Relaxed structures: Zr3Si3N8

Biaxial strain was applied to Zr3Si3N8 in the (0001) plane. Positive strain is tensile. Indices refer to the conventional cell of the ordered crystal (R3). The atoms and the rest of the lattice relaxed, so that the only stress is the imposed one.

Zr3Si3N8 (R3), -1.5% biaxial strain in the (0001) plane, relaxed in PBEsol (VASP):
{"group": "R3", "cell": {"a": 9.048, "c": 6.755}, "sites": [["N", "3a", 0, 0, 0.03], ["N", "3a", 0, 0, 0.4258], ["N", "9b", 0.0118, 0.544, 0.5561], ["N", "9b", 0.1144, 0.3573, 0.296], ["Si", "9b", 0.1733, 0.4488, 0.0561], ["Zr", "9b", 0.211, 0.4262, 0.6065]]}

Zr3Si3N8 (R3), -3% biaxial strain in the (0001) plane, relaxed in PBEsol (VASP):
{"group": "R3", "cell": {"a": 8.91, "c": 6.818}, "sites": [["N", "3a", 0, 0, 0.0378], ["N", "3a", 0, 0, 0.4252], ["N", "9b", 0.0131, 0.5436, 0.5546], ["N", "9b", 0.1173, 0.3585, 0.295], ["Si", "9b", 0.1736, 0.4486, 0.0553], ["Zr", "9b", 0.209, 0.425, 0.6075]]}

Zr3Si3N8 (R3), -4.5% biaxial strain in the (0001) plane, relaxed in PBEsol (VASP):
{"group": "R3", "cell": {"a": 8.773, "c": 6.892}, "sites": [["N", "3a", 0, 0, 0.0435], ["N", "3a", 0, 0, 0.4236], ["N", "9b", 0.0138, 0.5423, 0.5533], ["N", "9b", 0.1209, 0.3605, 0.2944], ["Si", "9b", 0.1733, 0.4483, 0.0548], ["Zr", "9b", 0.208, 0.4235, 0.6084]]}

Zr3Si3N8 (R3), -4.5% biaxial strain in the (0001) plane, other dimensions held, relaxed in PBEsol (VASP):
{"group": "R3", "cell": {"a": 8.773, "c": 6.701}, "sites": [["N", "3a", 0, 0, 0.051], ["N", "3a", 0, 0, 0.4368], ["N", "9b", 0.0175, 0.5464, 0.5509], ["N", "9b", 0.1177, 0.3533, 0.2927], ["Si", "9b", 0.1776, 0.4486, 0.0541], ["Zr", "9b", 0.2045, 0.4252, 0.6063]]}
